Relaxed structures: Rb4ZnCdGeSn

The Sn and Ge atoms of Rb4ZnCdGeSn were arranged in different patterns on the sites that they share. All patterns used one cell of 24 atoms with 6 of these sites, and the atoms and the lattice relaxed.

Rb4ZnCdGeSn (Cm), Cm order with 100% unlike pairs, relaxed in r2SCAN (VASP):
{"group": "Cm", "cell": {"a": 8.305, "b": 11.207, "c": 6.617, "beta": 90.84}, "sites": [["Cd", "2a", 0.1473, 0.5, 0.7677], ["Ge", "2a", 0.4085, 0, 0.0152], ["Rb", "4b", 0.0165, 0.1716, 0.9999], ["Rb", "4b", 0.3068, 0.1647, 0.4988], ["Sn", "2a", 0.3881, 0.5, 0.4847], ["Zn", "2a", 0.1415, 0.5, 0.2351]]}

Rb4ZnCdGeSn (Cm), Cm order with 100% unlike pairs, relaxed in PBEsol (GPAW):
{"group": "Cm", "cell": {"a": 8.225, "b": 11.054, "c": 6.508, "beta": 90.66}, "sites": [["Cd", "2a", 0.1474, 0.5, 0.7664], ["Ge", "2a", 0.406, 0, 0.0149], ["Rb", "4b", 0.0151, 0.1726, 0.9995], ["Rb", "4b", 0.3063, 0.1663, 0.4989], ["Sn", "2a", 0.3927, 0.5, 0.4855], ["Zn", "2a", 0.1431, 0.5, 0.2364]]}

Rb4ZnCdGeSn (Cm), Cm order with 67% unlike pairs, relaxed in r2SCAN (VASP):
{"group": "Cm", "cell": {"a": 15.75, "b": 11.194, "c": 10.539, "beta": 96.22}, "sites": [["Cd", "2a", 0.0201, 0, 0.3123], ["Cd", "2a", 0.2004, 0.5, 0.6494], ["Cd", "2a", 0.3673, 0, 0.9814], ["Ge", "2a", 0.0306, 0.5, 0.0566], ["Ge", "2a", 0.2041, 0, 0.9042], ["Ge", "2a", 0.3576, 0.5, 0.2404], ["Rb", "4b", 0.0023, 0.1698, 0.9984], ["Rb", "4b", 0.0713, 0.1675, 0.6373], ["Rb", "4b", 0.1622, 0.3359, 0.3253], ["Rb", "4b", 0.2338, 0.331, 0.9706], ["Rb", "4b", 0.3296, 0.1679, 0.6625], ["Rb", "4b", 0.3985, 0.172, 0.2989], ["Sn", "2a", 0.0278, 0.5, 0.5797], ["Sn", "2a", 0.1947, 0, 0.3767], ["Sn", "2a", 0.373, 0.5, 0.7199], ["Zn", "2a", 0.0297, 0.5, 0.8286], ["Zn", "2a", 0.2011, 0, 0.1305], ["Zn", "2a", 0.3663, 0.5, 0.4703]]}

Rb4ZnCdGeSn (Cm), Cm order with 67% unlike pairs, relaxed in PBEsol (GPAW):
{"group": "Cm", "cell": {"a": 15.499, "b": 11.049, "c": 10.425, "beta": 95.99}, "sites": [["Cd", "2a", 0.0209, 0, 0.3125], ["Cd", "2a", 0.2, 0.5, 0.6491], ["Cd", "2a", 0.3673, 0, 0.9815], ["Ge", "2a", 0.0318, 0.5, 0.0585], ["Ge", "2a", 0.203, 0, 0.9025], ["Ge", "2a", 0.3573, 0.5, 0.2379], ["Rb", "4b", 0.0021, 0.1708, 0.9983], ["Rb", "4b", 0.0704, 0.1688, 0.6359], ["Rb", "4b", 0.1625, 0.3342, 0.3257], ["Rb", "4b", 0.2338, 0.3299, 0.9699], ["Rb", "4b", 0.3297, 0.1691, 0.6633], ["Rb", "4b", 0.3987, 0.1731, 0.2991], ["Sn", "2a", 0.0264, 0.5, 0.5765], ["Sn", "2a", 0.1964, 0, 0.3806], ["Sn", "2a", 0.3736, 0.5, 0.7223], ["Zn", "2a", 0.0299, 0.5, 0.8273], ["Zn", "2a", 0.2017, 0, 0.1324], ["Zn", "2a", 0.3655, 0.5, 0.4707]]}

Rb4ZnCdGeSn (Cm), Cm order with 50% unlike pairs, relaxed in r2SCAN (VASP):
{"group": "Cm", "cell": {"a": 15.706, "b": 11.19, "c": 10.55, "beta": 95.63}, "sites": [["Cd", "2a", 0.0391, 0, 0.3127], ["Cd", "2a", 0.1999, 0.5, 0.6463], ["Cd", "2a", 0.3653, 0, 0.9809], ["Ge", "2a", 0.0293, 0.5, 0.0538], ["Ge", "2a", 0.2009, 0, 0.9179], ["Ge", "2a", 0.2017, 0, 0.379], ["Rb", "4b", 0.001, 0.1716, 0.995], ["Rb", "4b", 0.0703, 0.166, 0.6343], ["Rb", "4b", 0.1605, 0.3292, 0.3225], ["Rb", "4b", 0.2305, 0.3298, 0.9659], ["Rb", "4b", 0.3275, 0.1672, 0.6591], ["Rb", "4b", 0.3969, 0.1658, 0.2969], ["Sn", "2a", 0.0273, 0.5, 0.5776], ["Sn", "2a", 0.365, 0.5, 0.2368], ["Sn", "2a", 0.3713, 0.5, 0.7278], ["Zn", "2a", 0.0282, 0.5, 0.8267], ["Zn", "2a", 0.2001, 0, 0.1478], ["Zn", "2a", 0.3666, 0.5, 0.4817]]}

Rb4ZnCdGeSn (Cm), Cm order with 50% unlike pairs, relaxed in PBEsol (GPAW):
{"group": "Cm", "cell": {"a": 15.46, "b": 11.045, "c": 10.435, "beta": 95.41}, "sites": [["Cd", "2a", 0.0387, 0, 0.3131], ["Cd", "2a", 0.1997, 0.5, 0.6467], ["Cd", "2a", 0.3654, 0, 0.9807], ["Ge", "2a", 0.0305, 0.5, 0.056], ["Ge", "2a", 0.2, 0, 0.9142], ["Ge", "2a", 0.2025, 0, 0.3811], ["Rb", "4b", 0.0009, 0.1725, 0.9956], ["Rb", "4b", 0.0697, 0.1675, 0.6338], ["Rb", "4b", 0.1609, 0.3283, 0.3238], ["Rb", "4b", 0.2309, 0.3286, 0.9659], ["Rb", "4b", 0.3278, 0.1686, 0.6598], ["Rb", "4b", 0.397, 0.1672, 0.2968], ["Sn", "2a", 0.0262, 0.5, 0.5746], ["Sn", "2a", 0.3638, 0.5, 0.2346], ["Sn", "2a", 0.3721, 0.5, 0.7301], ["Zn", "2a", 0.029, 0.5, 0.8256], ["Zn", "2a", 0.1998, 0, 0.1469], ["Zn", "2a", 0.3661, 0.5, 0.4816]]}
